Relaxed structures: KNbO3

The amount of Ni in KNbO3 was varied, by putting it in place of one Nb atom in cells of 30 and 20 atoms. In each cell the atoms and the lattice relaxed.

Ni substituting for Nb in KNbO3 (P4mm), 16.7% Ni, relaxed in r2SCAN (VASP):
30
Lattice="-3.9552 3.9656 3.9502 -3.9552 -3.9656 3.9502 3.9567 0 7.9022" pbc="T T T"
K 0.017 -0.006 0.071
O -1.974 -0.003 2.037
Nb -1.977 -1.983 2.137
K -3.938 0.006 4.021
K 0.002 0 4.003
O -1.972 1.983 3.993
O -1.977 -1.983 4.069
Nb -5.871 -1.983 5.935
O -3.908 -1.983 5.968
Ni -1.975 -1.983 5.977
O -0.049 -1.983 5.985
O -5.93 0.003 5.987
O -1.977 -0.024 5.976
O 1.972 0.003 5.968
O -3.962 1.983 5.989
Nb -1.974 1.983 5.979
O 0.006 1.983 5.965
O -1.978 -1.983 7.885
K -0.015 0.006 7.932
K -3.953 0 7.953
O -1.984 1.983 7.96
Nb -1.97 -1.983 9.817
O 0 -1.983 9.929
O -5.933 0.024 9.926
O -1.983 -0.003 9.918
O -0.002 1.983 9.928
Nb -2.035 1.983 9.97
O -1.971 -1.983 11.873
K -3.97 -0.006 11.883
O -1.984 1.983 11.934

Ni substituting for Nb in KNbO3 (P4mm), 16.7% Ni, relaxed in PBEsol (Quantum ESPRESSO):
30
Lattice="-3.9424 3.952 3.936 -3.9424 -3.952 3.936 3.9444 0 7.8743" pbc="T T T"
K 0.016 -0.009 0.069
O -1.968 -0.002 2.028
Nb -1.974 -1.976 2.129
K -3.927 0.009 4.005
K 0.001 0 3.988
O -1.965 1.976 3.976
O -1.97 -1.976 4.061
Nb -5.847 -1.976 5.914
O -3.89 -1.976 5.944
O 1.969 0.002 5.948
O 0.006 1.976 5.942
Ni -1.97 -1.976 5.956
O -0.052 -1.976 5.968
O -5.91 0.002 5.964
O -1.971 -0.023 5.956
O -3.948 1.976 5.97
Nb -1.97 1.976 5.955
O -1.971 -1.976 7.851
K -3.942 0 7.924
K -0.014 0.008 7.906
O -1.976 1.976 7.936
Nb -1.966 -1.976 9.783
O 0.002 -1.976 9.893
O -5.913 0.023 9.892
O -1.974 -0.002 9.884
Nb -2.033 1.976 9.933
O 0 1.976 9.893
O -1.965 -1.976 11.823
K -3.956 -0.008 11.842
O -1.975 1.976 11.9

Ni substituting for Nb in KNbO3 (P4mm), 25% Ni, spin-polarized, relaxed in r2SCAN (VASP):
{"group": "Im-3m", "cell": {"a": 7.886}, "sites": [["K", "8c", 0.25, 0.25, 0.25], ["Nb", "6b", 0, 0, 0.5], ["Ni", "2a", 0, 0, 0], ["O", "12d", 0, 0.25, 0.5], ["O", "12e", 0, 0, 0.2464]]}

Ni substituting for Nb in KNbO3 (P4mm), 25% Ni, spin-polarized, relaxed in PBEsol (Quantum ESPRESSO):
{"group": "Im-3m", "cell": {"a": 7.858}, "sites": [["K", "8c", 0.25, 0.25, 0.25], ["Nb", "6b", 0, 0, 0.5], ["Ni", "2a", 0, 0, 0], ["O", "12d", 0, 0.25, 0.5], ["O", "12e", 0, 0, 0.2462]]}
